Computed properties of LaGeNbO6 (P-31c)

This crystal was derived from LaTiNbO6 (P-31c) by replacing Ti by Ge.

Method
HSE06: hybrid DFT (our DFT code), gave the structure
r2SCAN: meta-GGA DFT (our DFT code), relaxed for itself
SevenNet-l3i5: machine-learned potential, relaxed for itself
TM: meta-GGA DFT (VASP), relaxed for itself

Computing times, on virtual CPUs of a shared AMD EPYC server
Method | k-points | One run
HSE06 (our DFT code) | 5×5×2 | 61 s on 2 CPUs
r2SCAN (our DFT code) | 5×5×2 | 26 s on 1 CPU
TM (VASP) | 5×5×2 | not given
MS2 (GPAW) | 5×5×2 | not given
DD-PBE0 (VASP) | 3×3×1 | not given
SevenNet-l3i5 | n/a | under 1 s on 1 CPU
PBEsol+DMFT (w2dynamics) | 8×8×4 | not given
One run is the wall time to compute the 18-atom cell from scratch, at fixed geometry with those k-points, plus any analysis of its bands, orbitals and charges, which differs between methods. One run of DD-PBE0 (VASP) leaves out the run for its permittivity. DMFT's k-points and times are for primitive cells, which can have fewer atoms, and one run covers its bands and all the iterations of its loop.

TM is Tao and Mo's meta-GGA, which comes from an expansion of the density matrix. TM typically makes a semiconductor's gap 1.0 eV too narrow.

Structure
data_LaGeNbO6
_symmetry_space_group_name_H-M 'P-31c'
_symmetry_Int_Tables_number 163
_cell_length_a 5.138
_cell_length_b 5.138
_cell_length_c 10.354
_cell_angle_alpha 90
_cell_angle_beta 90
_cell_angle_gamma 120
loop_
_atom_site_label
_atom_site_fract_x
_atom_site_fract_y
_atom_site_fract_z
O1 0.012 0.3829 0.1465
Ge1 0.3333 0.6667 0.25
Nb1 0.6667 0.3333 0.25
La1 0 0 0

La has 6 O at 2.46 Å; Nb has 6 O at 1.98 Å; Ge has 6 O at 1.90 Å.

Properties
Property | HSE06 | r2SCAN | SevenNet-l3i5 | TM
Band gap (eV) | 4.77 | 3.61 | n/a | 3.17
Formation energy (eV/atom) | −2.702 | −2.833 | −2.558 | −2.701
Volume per atom (Å³) | 13.15 | 13.24 | 13.61 | 13.25
Bulk modulus (GPa) | 155 | 152 | 135 | n/a
Harmonic-mean electron mass (m_e) | 1.126 | 1.212 | n/a | 1.178
Shear modulus (GPa) | 60 | 57 | 52 | n/a
Debye temperature from elasticity (K) | 463 | 452 | 432 | n/a
Highest TO phonon at Γ (cm⁻¹) | n/a | n/a | 695 | n/a

In HSE06 the gap is direct. Dynamical mean-field theory (PBEsol+DMFT in w2dynamics; U = 3.1 eV and J = 0.48 eV on Nb d; a static U of 8 eV on O p; no 4f states) describes the paramagnet at 600 K. Such results depend on U and J, and a gap is typically 0.6 eV off. The paramagnet is an insulator, whose states are 1% Nb d just below the gap and 72% just above. It has a gap of about 4.5 eV and no large unscreened d moment.

Stability
At 0 K, PBEsol in our DFT code finds no imaginary vibration at the zone centre, though SevenNet-l3i5 finds a vibration that is very soft or unstable.